Relaxed structures: MgSe

In MgSe, one Se atom in 16 was replaced by As or Sb. All runs used one cell of 32 atoms, in which the atoms and the lattice relaxed.

As substituting for Se in MgSe (Fm-3m), 1 in 16, relaxed in r2SCAN (VASP):
{"group": "Im-3m", "cell": {"a": 10.934}, "sites": [["As", "2a", 0, 0, 0], ["Mg", "8c", 0.25, 0.25, 0.25], ["Mg", "12d", 0, 0.25, 0.5], ["Mg", "12e", 0, 0, 0.2475], ["Se", "6b", 0, 0, 0.5], ["Se", "24h", 0, 0.2508, 0.2508]]}

As substituting for Se in MgSe (Fm-3m), 1 in 16, relaxed in PBEsol (VASP):
{"group": "Im-3m", "cell": {"a": 10.9}, "sites": [["As", "2a", 0, 0, 0], ["Mg", "8c", 0.25, 0.25, 0.25], ["Mg", "12d", 0, 0.25, 0.5], ["Mg", "12e", 0, 0, 0.2477], ["Se", "6b", 0, 0, 0.5], ["Se", "24h", 0, 0.2508, 0.2508]]}

Sb substituting for Se in MgSe (Fm-3m), 1 in 16, relaxed in r2SCAN (VASP):
{"group": "Im-3m", "cell": {"a": 11.0}, "sites": [["Mg", "8c", 0.25, 0.25, 0.25], ["Mg", "12d", 0, 0.25, 0.5], ["Mg", "12e", 0, 0, 0.2578], ["Sb", "2a", 0, 0, 0], ["Se", "6b", 0, 0, 0.5], ["Se", "24h", 0, 0.2519, 0.2519]]}

Sb substituting for Se in MgSe (Fm-3m), 1 in 16, relaxed in PBEsol (VASP):
{"group": "Im-3m", "cell": {"a": 10.963}, "sites": [["Mg", "8c", 0.25, 0.25, 0.25], ["Mg", "12d", 0, 0.25, 0.5], ["Mg", "12e", 0, 0, 0.2578], ["Sb", "2a", 0, 0, 0], ["Se", "6b", 0, 0, 0.5], ["Se", "24h", 0, 0.2517, 0.2517]]}
